Relaxed structures: FeNiB

Films of FeNiB with (110) faces were cut to different thicknesses. Each has the bulk's composition, and bare surfaces. Indices refer to the conventional cell of the ordered crystal (Fmmm). On the tetragonal axes of the simpler crystal in which Fe and Ni aren't told apart, (110) is of the type {112}. The in-plane lattice was held at the bulk's, and all atoms relaxed.

The (110) surface of FeNiB (Fmmm), 3.6 Å film, spin-polarized, relaxed in PBEsol (GPAW):
12
Lattice="7.1575 0 0 0 4.0574 0 0 0 15.9741" pbc="T T F"
Fe 3.579 2.076 6.708
Ni 1.256 1.087 7.049
Ni 5.901 1.087 7.049
B 1.872 3.11 7.231
B 5.286 3.11 7.231
Fe 3.579 0.084 7.947
Fe 0 3.1 8.027
B 1.707 0.073 8.743
B 5.451 0.073 8.743
Ni 2.322 2.096 8.925
Ni 4.835 2.096 8.925
Fe 0 1.107 9.266
